Crystal record: Cr2Pt (Fd-3m)

Cr2Pt was derived from Cr2Ir (Fd-3m) by replacing Ir by Pt.

How was it computed?
PBEsol: plane-wave DFT (our DFT code), gave the structure
HSE06: hybrid DFT (our DFT code), relaxed for itself
PET-OMat-S: machine-learned potential, relaxed for itself
r2SCAN: meta-GGA DFT (VASP), relaxed for itself

Computing times, on virtual CPUs of a shared AMD EPYC server
Method | k-points | One run
PBEsol (our DFT code) | 10×10×10 | 25 s on 1 CPU
r2SCAN (VASP) | 10×10×10 | not given
HSE06 (our DFT code) | 8×8×8 | 50 s on 6 CPUs
PET-OMat-S | n/a | under 1 s on 1 CPU
One run is the wall time to compute the 6-atom cell from scratch, at fixed geometry with those k-points, plus any analysis of its bands, orbitals and charges, which differs between methods.

The properties listed below are for a state with no moment on Cr. HSE06 tends to make a metal's bands too wide and its moments too large, so a GGA is often nearer to measurement. The density of states is a broadened average over interpolated bands, and can be 20% or more from the value at the Fermi level itself.

Where are the atoms?
{"space_group": "Fd-3m (No. 227, origin choice 1)", "abc_angstrom": [6.669, 6.669, 6.669], "angles": [90, 90, 90], "sites": [["Cr", "16c", 0.125, 0.125, 0.125], ["Pt", "8b", 0, 0, 0.5]]}

What does the calculation predict?
Formation energy (eV/atom): PBEsol gives −0.061, PET-OMat-S gives −0.076, r2SCAN gives 0.115
Volume per atom (Å³): PBEsol gives 12.36, HSE06 gives 12.37, PET-OMat-S gives 12.78, r2SCAN gives 12.49
Bulk modulus (GPa): PBEsol gives 278, HSE06 gives 281, PET-OMat-S gives 220
Density of states at E_F (states/eV per atom): PBEsol gives 1.11, HSE06 gives 0.81, r2SCAN gives 1.11
Shear modulus (GPa): PBEsol gives 81, HSE06 gives 90, PET-OMat-S gives 85
Debye temperature from elasticity (K): PBEsol gives 358, HSE06 gives 376, PET-OMat-S gives 365

It has no band gap in PBEsol, and the states at the Fermi level are mainly Cr d and Pt d. It has none in HSE06 either.

What is known of its stability?
At 0 K, PBEsol finds no imaginary vibration at the zone centre, though HSE06 finds a vibration that is very soft or unstable.